Relaxed structures: GdNbO4

In GdNbO4, a fraction x of the Gd atoms was replaced by Y. Every composition used one cell of 12 atoms with 2 of these sites, and the atoms and the lattice relaxed.

GdNbO4 (I41/amd), spin-polarized, relaxed in PBEsol (VASP):
{"group": "I4_1/amd", "origin": 2, "cell": {"a": 7.309, "c": 6.647}, "sites": [["Gd", "4b", 0, 0.25, 0.375], ["Nb", "4a", 0, 0.25, 0.875], ["O", "16h", 0, 0.0596, 0.6934]]}

GdNbO4 (I41/amd), spin-polarized, relaxed in r2SCAN (VASP):
{"group": "I4_1/amd", "origin": 2, "cell": {"a": 7.336, "c": 6.702}, "sites": [["Gd", "4b", 0, 0.25, 0.375], ["Nb", "4a", 0, 0.25, 0.875], ["O", "16h", 0, 0.0601, 0.6946]]}

GdYNb2O8 (I-4m2), spin-polarized, relaxed in r2SCAN (VASP):
{"group": "I-4m2", "cell": {"a": 7.291, "c": 6.683}, "sites": [["Gd", "2a", 0, 0, 0], ["Nb", "2b", 0, 0, 0.5], ["Nb", "2d", 0, 0.5, 0.75], ["O", "8i", 0, 0.1923, 0.3204], ["O", "8i", 0, 0.3105, 0.9324], ["Y", "2c", 0, 0.5, 0.25]]}
